Crystal record: MgZnI2 (P63/mmc)

MgZnI2 was built from MgHgI2 (P63/mmc) by replacing Hg by Zn.

How was it computed?
Our DFT code relaxed the cell in r2SCAN, with our DFT code's soft PAW datasets, plane waves to 500 eV, Gaussian smearing of 0.02 eV. A copy was also relaxed with PBEsol (our DFT code) and the machine-learned potential PET-OMAD-S.

Computing times, on virtual CPUs of a shared AMD EPYC server
Method | k-points | One run
r2SCAN (our DFT code) | 7×7×1 | 27 s on 1 CPU
PBEsol (our DFT code) | 7×7×1 | 20 s on 1 CPU
DD-r2SCANH (VASP) | 4×4×1 | not given
HSE06 (VASP) | 4×4×1 | not given
HSE06+BSE (VASP) | 9×9×2 | not given
PET-OMAD-S | n/a | under 1 s on 1 CPU
One run is the wall time to compute the 8-atom cell from scratch, at fixed geometry with those k-points, plus any analysis of its bands, orbitals and charges, which differs between methods. One run of DD-r2SCANH (VASP) leaves out the run for its permittivity. The time of a method with +BSE in its name includes its semilocal bands and screening, but not the run whose gap it borrows.

A machine-learned potential finds that this structure, once disturbed, distorts and gains at least 33 meV per atom. Spin-orbit coupling is left out of the properties listed below, though the crystal holds I. The formation energy's elemental references include the I2 molecule.

Where are the atoms?
data_MgZnI2
_symmetry_space_group_name_H-M 'P63/mmc'
_symmetry_Int_Tables_number 194
_cell_length_a 4.149
_cell_length_b 4.149
_cell_length_c 23.18
_cell_angle_alpha 90
_cell_angle_beta 90
_cell_angle_gamma 120
loop_
_atom_site_label
_atom_site_fract_x
_atom_site_fract_y
_atom_site_fract_z
Mg1 0 0 0
I1 0.3333 0.6667 0.0724
Zn1 0.3333 0.6667 0.25

Mg has 6 I at 2.92 Å.

What does the calculation predict?
Property | r2SCAN | PBEsol | PET-OMAD-S
Band gap (eV) | 2.41 | 1.91 | n/a
Formation energy (eV/atom) | −0.693 | −0.601 | −0.578
Volume per atom (Å³) | 43.19 | 40.01 | 37.93
Harmonic-mean electron mass (m_e) | 0.465 | 0.460 | n/a
Harmonic-mean hole mass (m_e) | 1.15 | 1.08 | n/a
Long-wavelength refractive index | 1.91 | 2.05 | n/a

In r2SCAN the gap is indirect; the valence edge is mainly Zn s; the conduction edge is mainly Zn p and Mg s. The hybrid DD-r2SCANH in the program VASP disagrees on the band gap, giving 3.65 eV. Excitons were added by the Bethe-Salpeter equation (HSE06+BSE, in VASP), on r2SCAN bands moved rigidly to the gap of HSE06. In tests, such excitons' binding energies lay 10 to 90% above those of published calculations. The ions are held still. In a polar crystal their screening weakens the real binding, at times severalfold if it is well under 1 eV. HSE06's gap is often 1 to 3 eV too narrow in a wide-gap crystal, and about 1 eV in a thin film, which puts the excitons too low by as much, and an index up to 15% too high. In HSE06+BSE, the lowest direct exciton's binding energy is 0.74 eV and the lowest bright exciton's energy is 2.09 eV. The binding energy counts from the smallest direct gap, and that exciton is dark or weak.

What is known of its stability?
At 0 K, r2SCAN finds a vibration that is very soft or unstable.